Relaxed structures: CdS

In CdS, one Cd atom in 16 was replaced by Cu or Hg. All runs used one cell of 32 atoms, in which the atoms and the lattice relaxed.

Cu substituting for Cd in CdS (Fm-3m), 1 in 16, spin-polarized, relaxed in PBEsol (GPAW):
{"group": "Fmm2", "cell": {"a": 10.83, "b": 15.153, "c": 15.153}, "sites": [["Cd", "4a", 0, 0, 0.2499], ["Cd", "4a", 0, 0, 0.5007], ["Cd", "4a", 0, 0, 0.7515], ["Cd", "8c", 0, 0.2492, 0.0007], ["Cd", "8c", 0, 0.25, 0.7507], ["Cd", "16e", 0.2478, 0.1242, 0.8765], ["Cd", "16e", 0.2478, 0.1242, 0.1249], ["Cu", "4a", 0, 0, 0.0007], ["S", "8b", 0.25, 0.25, 0.0005], ["S", "8b", 0.25, 0.25, 0.2505], ["S", "8c", 0, 0.1107, 0.1114], ["S", "8c", 0, 0.1107, 0.89], ["S", "8c", 0, 0.1313, 0.3693], ["S", "8c", 0, 0.1314, 0.632], ["S", "8d", 0.2298, 0, 0.5008], ["S", "8d", 0.25, 0, 0.7508]]}

Hg substituting for Cd in CdS (Fm-3m), 1 in 16, relaxed in PBEsol (GPAW):
{"group": "Im-3m", "cell": {"a": 10.793}, "sites": [["Cd", "6b", 0, 0, 0.5], ["Cd", "24h", 0, 0.2502, 0.2502], ["Hg", "2a", 0, 0, 0], ["S", "8c", 0.25, 0.25, 0.25], ["S", "12d", 0, 0.25, 0.5], ["S", "12e", 0, 0, 0.2524]]}
